Relaxed structures: W2MoCrN4

A uniaxial stress strained W2MoCrN4 along [0001]. Positive strain is tensile. The atoms and the rest of the lattice relaxed, so that the only stress is the imposed one.

W2MoCrN4 (P-3m1), -1% uniaxial strain along [0001], relaxed in r2SCAN (doubtful):
{"group": "P-3m1", "cell": {"a": 2.841, "c": 10.976}, "sites": [["Cr", "1a", 0, 0, 0], ["Mo", "1b", 0, 0, 0.5], ["N", "2d", "1/3", "2/3", 0.1174], ["N", "2d", "1/3", "2/3", 0.3632], ["W", "2c", 0, 0, 0.2401]]}

W2MoCrN4 (P-3m1), -1% uniaxial strain along [0001], relaxed in PBEsol (doubtful):
{"group": "P-3m1", "cell": {"a": 2.827, "c": 10.909}, "sites": [["Cr", "1a", 0, 0, 0], ["Mo", "1b", 0, 0, 0.5], ["N", "2d", "1/3", "2/3", 0.1168], ["N", "2d", "1/3", "2/3", 0.3648], ["W", "2c", 0, 0, 0.2406]]}

W2MoCrN4 (P-3m1), -2% uniaxial strain along [0001], relaxed in r2SCAN (doubtful):
{"group": "P-3m1", "cell": {"a": 2.848, "c": 10.865}, "sites": [["Cr", "1a", 0, 0, 0], ["Mo", "1b", 0, 0, 0.5], ["N", "2d", "1/3", "2/3", 0.117], ["N", "2d", "1/3", "2/3", 0.3635], ["W", "2c", 0, 0, 0.2401]]}

W2MoCrN4 (P-3m1), -2% uniaxial strain along [0001], relaxed in PBEsol (doubtful):
{"group": "P-3m1", "cell": {"a": 2.834, "c": 10.799}, "sites": [["Cr", "1a", 0, 0, 0], ["Mo", "1b", 0, 0, 0.5], ["N", "2d", "1/3", "2/3", 0.1165], ["N", "2d", "1/3", "2/3", 0.365], ["W", "2c", 0, 0, 0.2405]]}

W2MoCrN4 (P-3m1), -3% uniaxial strain along [0001], relaxed in r2SCAN (doubtful):
{"group": "P-3m1", "cell": {"a": 2.856, "c": 10.754}, "sites": [["Cr", "1a", 0, 0, 0], ["Mo", "1b", 0, 0, 0.5], ["N", "2d", "1/3", "2/3", 0.1166], ["N", "2d", "1/3", "2/3", 0.3639], ["W", "2c", 0, 0, 0.2401]]}

W2MoCrN4 (P-3m1), -3% uniaxial strain along [0001], relaxed in PBEsol (doubtful):
{"group": "P-3m1", "cell": {"a": 2.842, "c": 10.689}, "sites": [["Cr", "1a", 0, 0, 0], ["Mo", "1b", 0, 0, 0.5], ["N", "2d", "1/3", "2/3", 0.1161], ["N", "2d", "1/3", "2/3", 0.3653], ["W", "2c", 0, 0, 0.2405]]}

W2MoCrN4 (P-3m1), -3% uniaxial strain along [0001], other dimensions held, relaxed in r2SCAN (doubtful):
{"group": "P-3m1", "cell": {"a": 2.834, "c": 10.754}, "sites": [["Cr", "1a", 0, 0, 0], ["Mo", "1b", 0, 0, 0.5], ["N", "2d", "1/3", "2/3", 0.1163], ["N", "2d", "1/3", "2/3", 0.364], ["W", "2c", 0, 0, 0.24]]}

W2MoCrN4 (P-3m1), -3% uniaxial strain along [0001], other dimensions held, relaxed in PBEsol (doubtful):
{"group": "P-3m1", "cell": {"a": 2.82, "c": 10.689}, "sites": [["Cr", "1a", 0, 0, 0], ["Mo", "1b", 0, 0, 0.5], ["N", "2d", "1/3", "2/3", 0.1158], ["N", "2d", "1/3", "2/3", 0.3653], ["W", "2c", 0, 0, 0.2405]]}
